Relaxed structures: SrCaAuZn

In SrCaAuZn, every Zn atom was replaced by Al, Cu or Ag. Each began in the structure of SrCaAuZn, and the atoms and the lattice relaxed within its symmetry.

SrCaAuZn (Amm2), relaxed in LDA (GPAW):
{"group": "Amm2", "cell": {"a": 4.406, "b": 4.231, "c": 11.114}, "sites": [["Au", "2b", 0.5, 0, 0.5841], ["Ca", "2b", 0.5, 0, 0.2854], ["Sr", "2a", 0, 0, 0.9995], ["Zn", "2a", 0, 0, 0.7127]]}

SrCaAuZn (Amm2), relaxed in r2SCAN+SOC (our DFT code):
{"group": "Amm2", "cell": {"a": 4.458, "b": 4.38, "c": 11.409}, "sites": [["Au", "2b", 0.5, 0, 0.5856], ["Ca", "2b", 0.5, 0, 0.2847], ["Sr", "2a", 0, 0, 0.0002], ["Zn", "2a", 0, 0, 0.7112]]}

SrCaAuAl (Amm2), relaxed in LDA (GPAW):
{"group": "Amm2", "cell": {"a": 4.43, "b": 4.311, "c": 11.38}, "sites": [["Al", "2a", 0, 0, 0.7068], ["Au", "2b", 0.5, 0, 0.5918], ["Ca", "2b", 0.5, 0, 0.2873], ["Sr", "2a", 0, 0, 0.9958]]}

SrCaAuAl (Amm2), relaxed in r2SCAN+SOC (our DFT code):
{"group": "Amm2", "cell": {"a": 4.506, "b": 4.46, "c": 11.581}, "sites": [["Al", "2a", 0, 0, 0.7043], ["Au", "2b", 0.5, 0, 0.5956], ["Ca", "2b", 0.5, 0, 0.285], ["Sr", "2a", 0, 0, 0.9968]]}

SrCaAuCu (Amm2), relaxed in PBEsol (our DFT code):
{"group": "Amm2", "cell": {"a": 4.447, "b": 4.216, "c": 10.989}, "sites": [["Au", "2b", 0.5, 0, 0.5842], ["Ca", "2b", 0.5, 0, 0.2847], ["Cu", "2a", 0, 0, 0.7116], ["Sr", "2a", 0, 0, 0.0012]]}

SrCaAuCu (Amm2), relaxed in LDA (GPAW):
{"group": "Amm2", "cell": {"a": 4.401, "b": 4.157, "c": 10.812}, "sites": [["Au", "2b", 0.5, 0, 0.5829], ["Ca", "2b", 0.5, 0, 0.2849], ["Cu", "2a", 0, 0, 0.713], ["Sr", "2a", 0, 0, 0.0009]]}

SrCaAuCu (Amm2), relaxed in r2SCAN+SOC (our DFT code):
{"group": "Amm2", "cell": {"a": 4.477, "b": 4.289, "c": 11.052}, "sites": [["Au", "2b", 0.5, 0, 0.5856], ["Ca", "2b", 0.5, 0, 0.2846], ["Cu", "2a", 0, 0, 0.7103], ["Sr", "2a", 0, 0, 0.0012]]}

SrCaAuAg (Amm2), relaxed in PBEsol (our DFT code):
{"group": "Amm2", "cell": {"a": 4.626, "b": 4.168, "c": 11.293}, "sites": [["Ag", "2a", 0, 0, 0.7204], ["Au", "2b", 0.5, 0, 0.5742], ["Ca", "2b", 0.5, 0, 0.2836], ["Sr", "2a", 0, 0, 0.0035]]}

SrCaAuAg (Amm2), relaxed in LDA (GPAW):
{"group": "Amm2", "cell": {"a": 4.571, "b": 4.101, "c": 11.12}, "sites": [["Ag", "2a", 0, 0, 0.7214], ["Au", "2b", 0.5, 0, 0.5733], ["Ca", "2b", 0.5, 0, 0.2837], ["Sr", "2a", 0, 0, 0.0033]]}

SrCaAuAg (Amm2), relaxed in r2SCAN+SOC (our DFT code):
{"group": "Amm2", "cell": {"a": 4.663, "b": 4.234, "c": 11.366}, "sites": [["Ag", "2a", 0, 0, 0.7201], ["Au", "2b", 0.5, 0, 0.5744], ["Ca", "2b", 0.5, 0, 0.2834], ["Sr", "2a", 0, 0, 0.0038]]}

SrCaAuAl (Amm2), held on the lattice of SrCaAuZn, relaxed in r2SCAN (our DFT code):
{"group": "Amm2", "cell": {"a": 4.453, "b": 4.39, "c": 11.47}, "sites": [["Al", "2a", 0, 0, 0.7062], ["Au", "2b", 0.5, 0, 0.5915], ["Ca", "2b", 0.5, 0, 0.2882], ["Sr", "2a", 0, 0, 0.9957]]}

SrCaAuAl (Amm2), held on the lattice of SrCaAuZn, relaxed in PBEsol (our DFT code):
{"group": "Amm2", "cell": {"a": 4.428, "b": 4.31, "c": 11.344}, "sites": [["Al", "2a", 0, 0, 0.707], ["Au", "2b", 0.5, 0, 0.5897], ["Ca", "2b", 0.5, 0, 0.2896], ["Sr", "2a", 0, 0, 0.9953]]}

SrCaAuAl (Amm2), held on the lattice of SrCaAuZn, relaxed in LDA (GPAW):
{"group": "Amm2", "cell": {"a": 4.406, "b": 4.231, "c": 11.114}, "sites": [["Al", "2a", 0, 0, 0.7074], ["Au", "2b", 0.5, 0, 0.5892], ["Ca", "2b", 0.5, 0, 0.2903], ["Sr", "2a", 0, 0, 0.9949]]}

SrCaAuAl (Amm2), held on the lattice of SrCaAuZn, relaxed in r2SCAN+SOC (our DFT code):
{"group": "Amm2", "cell": {"a": 4.458, "b": 4.379, "c": 11.409}, "sites": [["Al", "2a", 0, 0, 0.7054], ["Au", "2b", 0.5, 0, 0.5924], ["Ca", "2b", 0.5, 0, 0.288], ["Sr", "2a", 0, 0, 0.9959]]}
